Tetragonal Y4Ir3Pd from first principles

Y4Ir3Pd was derived from Y4Rh3Pd (P4/mmm) by replacing Rh by Ir.

How was it computed?
r2SCAN: meta-GGA DFT (our DFT code), gave the structure
HSE06: hybrid DFT (our DFT code), relaxed for itself
PBEsol: plane-wave DFT (our DFT code), relaxed for itself

Computing times, on virtual CPUs of a shared AMD EPYC server
Method | k-points | One run
r2SCAN (our DFT code) | 8×8×5 | 44 s on 1 CPU
PBEsol (our DFT code) | 8×8×5 | 30 s on 1 CPU
rMS-RPBEl (VASP) | 8×8×5 | not given
r2SCAN+SOC (our DFT code) | 8×8×5 | 55 s on 2 CPUs
HISS (our DFT code) | 7×7×4 | 41 s on 6 CPUs
HSE06 (our DFT code) | 7×7×4 | 33 s on 6 CPUs
One run is the wall time to compute the 8-atom cell from scratch, at fixed geometry with those k-points, plus any analysis of its bands, orbitals and charges, which differs between methods.

The resistivity is only the part that phonons cause in a perfect, ordered crystal, by the Boltzmann equation with harmonic phonons and no thermal expansion. In tests, half of 74 compounds measured 1.1 to 2 times r2SCAN's value, or 1.2 to 2.1 times PBEsol's, in part from their defects. A quarter measured more, carbides often several times as much, and a few about a third less than was computed. Spin-orbit coupling is left out, and can matter with Ir: in tests with Ta, W, Re, Ir and Pt, leaving it out put the resistivity 4 to 36% low. The mean over directions is the inverse of the mean conductivity, and is near a polycrystal's value. HSE06 tends to make a metal's bands too wide and its moments too large, so a GGA is often nearer to measurement.

Where are the atoms?
The crystal is tetragonal (P4/mmm). Its primitive cell in fractional coordinates:
a, b, c = 4.803, 4.803, 7.017 Å; α, β, γ = 90°, 90°, 90°
Y 0 0.5 0.2468
Y 0 0.5 0.7532
Y 0.5 0 0.2468
Y 0.5 0 0.7532
Ir 0 0 0
Ir 0 0 0.5
Ir 0.5 0.5 0
Pd 0.5 0.5 0.5

What does the calculation predict?
Property | r2SCAN | HSE06 | PBEsol
Formation energy (eV/atom) | −0.908 | −0.966 | −0.797
Volume per atom (Å³) | 20.24 | 20.12 | 19.69
Resistivity from phonons at 300 K (mean over directions), in μΩ cm | 10.11 | n/a | 10.62
Bulk modulus (GPa) | n/a | 128 | n/a

It has no band gap in r2SCAN. It has none in HISS or HSE06 either.

What is known of its stability?
At 0 K, r2SCAN finds no imaginary vibration in a supercell of 144 atoms.